Relaxed structures: Mn3Sn2Se2

In Mn3Sn2Se2, one Sn atom in 8 (12-fold site) was replaced by Ge, As or Sb. All runs used one cell of 28 atoms, in which the atoms and the lattice relaxed.

Ge substituting for Sn (12-fold site) in Mn3Sn2Se2 (R-3m), 1 in 8, spin-polarized, relaxed in PBEsol (VASP):
{"group": "R-3m", "cell": {"a": 10.778, "c": 13.966}, "sites": [["Ge", "3a", 0, 0, 0], ["Mn", "18g", 0, 0.2502, 0.5], ["Mn", "18h", 0.0813, 0.1625, 0.1604], ["Se", "6c", 0, 0, 0.2869], ["Se", "18h", 0.0015, 0.5008, 0.291], ["Sn", "3b", 0, 0, 0.5], ["Sn", "9d", 0, 0.5, 0.5], ["Sn", "9e", 0, 0.5, 0]]}

As substituting for Sn (12-fold site) in Mn3Sn2Se2 (R-3m), 1 in 8, spin-polarized, relaxed in PBEsol (VASP):
{"group": "R-3m", "cell": {"a": 10.81, "c": 13.921}, "sites": [["As", "3a", 0, 0, 0], ["Mn", "18g", 0, 0.2504, 0.5], ["Mn", "18h", 0.0805, 0.1609, 0.1558], ["Se", "6c", 0, 0, 0.2842], ["Se", "18h", 0.0053, 0.5027, 0.2919], ["Sn", "3b", 0, 0, 0.5], ["Sn", "9d", 0, 0.5, 0.5], ["Sn", "9e", 0, 0.5, 0]]}

Sb substituting for Sn (12-fold site) in Mn3Sn2Se2 (R-3m), 1 in 8, spin-polarized, relaxed in PBEsol (VASP):
{"group": "R-3m", "cell": {"a": 10.814, "c": 14.031}, "sites": [["Mn", "18g", 0, 0.2501, 0.5], ["Mn", "18h", 0.0827, 0.1654, 0.1625], ["Sb", "3a", 0, 0, 0], ["Se", "6c", 0, 0, 0.287], ["Se", "18h", 0.0039, 0.502, 0.2903], ["Sn", "3b", 0, 0, 0.5], ["Sn", "9d", 0, 0.5, 0.5], ["Sn", "9e", 0, 0.5, 0]]}
